Relaxed structures: Mo2AlN

Biaxial strain was applied to Mo2AlN in the (11-20) plane. Positive strain is tensile. Indices refer to the conventional cell of the ordered crystal (P63/mmc). The atoms and the rest of the lattice relaxed, so that the only stress is the imposed one.

Mo2AlN (P63/mmc), -1% biaxial strain in the (11-20) plane, relaxed in r2SCAN (VASP):
{"group": "Cmcm", "cell": {"a": 2.875, "b": 4.858, "c": 14.522}, "sites": [["Al", "4c", 0, 0.3267, 0.25], ["Mo", "8f", 0, 0.3419, 0.5964], ["N", "4a", 0, 0, 0]]}

Mo2AlN (P63/mmc), -1% biaxial strain in the (11-20) plane, relaxed in PBEsol (VASP):
{"group": "Cmcm", "cell": {"a": 2.875, "b": 4.857, "c": 14.338}, "sites": [["Al", "4c", 0, 0.3269, 0.25], ["Mo", "8f", 0, 0.3411, 0.5952], ["N", "4a", 0, 0, 0]]}

Mo2AlN (P63/mmc), +1% biaxial strain in the (11-20) plane, relaxed in r2SCAN (VASP):
{"group": "Cmcm", "cell": {"a": 2.803, "b": 4.956, "c": 14.815}, "sites": [["Al", "4c", 0, 0.3377, 0.75], ["Mo", "8f", 0, 0.3264, 0.0961], ["N", "4a", 0, 0, 0]]}

Mo2AlN (P63/mmc), +1% biaxial strain in the (11-20) plane, relaxed in PBEsol (VASP):
{"group": "Cmcm", "cell": {"a": 2.796, "b": 4.955, "c": 14.627}, "sites": [["Al", "4c", 0, 0.338, 0.75], ["Mo", "8f", 0, 0.3263, 0.0952], ["N", "4a", 0, 0, 0]]}

Mo2AlN (P63/mmc), +2% biaxial strain in the (11-20) plane, relaxed in r2SCAN (VASP):
{"group": "Cmcm", "cell": {"a": 2.783, "b": 5.006, "c": 14.962}, "sites": [["Al", "4c", 0, 0.3395, 0.75], ["Mo", "8f", 0, 0.3224, 0.0958], ["N", "4a", 0, 0, 0]]}

Mo2AlN (P63/mmc), +2% biaxial strain in the (11-20) plane, relaxed in PBEsol (VASP):
{"group": "Cmcm", "cell": {"a": 2.774, "b": 5.004, "c": 14.772}, "sites": [["Al", "4c", 0, 0.3396, 0.75], ["Mo", "8f", 0, 0.3221, 0.0949], ["N", "4a", 0, 0, 0]]}

Mo2AlN (P63/mmc), +2% biaxial strain in the (11-20) plane, other dimensions held, relaxed in r2SCAN (VASP):
{"group": "Cmcm", "cell": {"a": 2.833, "b": 5.006, "c": 14.962}, "sites": [["Al", "4c", 0, 0.3362, 0.75], ["Mo", "8f", 0, 0.3266, 0.0954], ["N", "4a", 0, 0, 0]]}

Mo2AlN (P63/mmc), +2% biaxial strain in the (11-20) plane, other dimensions held, relaxed in PBEsol (VASP):
{"group": "Cmcm", "cell": {"a": 2.833, "b": 5.004, "c": 14.772}, "sites": [["Al", "4c", 0, 0.3363, 0.75], ["Mo", "8f", 0, 0.3271, 0.0942], ["N", "4a", 0, 0, 0]]}
